Relaxed structures: Ge3Si

One point defect at a time was put into Ge3Si: Si vacancy (site 2 of 2); Ge vacancy (site 2 of 6). The perfect cell has 32 atoms. Its lattice was held, and the atoms relaxed.

Ge3Si (P3m1), relaxed in PBE (GPAW):
{"group": "P3m1", "cell": {"a": 4.012, "c": 13.171}, "sites": [["Ge", "1a", 0, 0, 0.4067], ["Ge", "1a", 0, 0, 0.5953], ["Ge", "1a", 0, 0, 0.9068], ["Ge", "1b", "1/3", "2/3", 0.1513], ["Ge", "1b", "1/3", "2/3", 0.342], ["Ge", "1c", "2/3", "1/3", 0.6604], ["Si", "1a", 0, 0, 0.0913], ["Si", "1c", "2/3", "1/3", 0.8462]]}

A neutral Si vacancy (site 2 of 2) in Ge3Si (P3m1), 32-atom cell, relaxed in PBE (GPAW):
{"group": "P3m1", "cell": {"a": 8.025, "c": 13.171}, "sites": [["Ge", "1a", 0, 0, 0.6984], ["Ge", "1b", "1/3", "2/3", 0.1519], ["Ge", "1b", "1/3", "2/3", 0.3483], ["Ge", "1c", "2/3", "1/3", 0.4037], ["Ge", "1c", "2/3", "1/3", 0.5924], ["Ge", "1c", "2/3", "1/3", 0.9067], ["Ge", "3d", 0.0012, 0.5006, 0.6558], ["Ge", "3d", 0.1586, 0.3172, 0.602], ["Ge", "3d", 0.1647, 0.3294, 0.4106], ["Ge", "3d", 0.1704, 0.3408, 0.9005], ["Ge", "3d", 0.3315, 0.1657, 0.3414], ["Ge", "3d", 0.3317, 0.1659, 0.1494], ["Si", "1c", "2/3", "1/3", 0.0913], ["Si", "3d", 0.1665, 0.3329, 0.0867], ["Si", "3d", 0.5022, 0.0044, 0.8407]]}

A neutral Ge vacancy (site 2 of 6) in Ge3Si (P3m1), 32-atom cell, relaxed in PBE (GPAW):
{"group": "P3m1", "cell": {"a": 8.025, "c": 13.171}, "sites": [["Ge", "1a", 0, 0, 0.4362], ["Ge", "1a", 0, 0, 0.9045], ["Ge", "1b", "1/3", "2/3", 0.6589], ["Ge", "1c", "2/3", "1/3", 0.1516], ["Ge", "1c", "2/3", "1/3", 0.3432], ["Ge", "3d", 0.0006, 0.5003, 0.906], ["Ge", "3d", 0.0011, 0.5006, 0.5918], ["Ge", "3d", 0.0031, 0.5016, 0.4037], ["Ge", "3d", 0.1605, 0.321, 0.3471], ["Ge", "3d", 0.1651, 0.3302, 0.153], ["Ge", "3d", 0.3252, 0.1626, 0.6548], ["Si", "1a", 0, 0, 0.0899], ["Si", "1b", "1/3", "2/3", 0.8453], ["Si", "3d", 0.0006, 0.5003, 0.0927], ["Si", "3d", 0.3339, 0.1669, 0.8425]]}
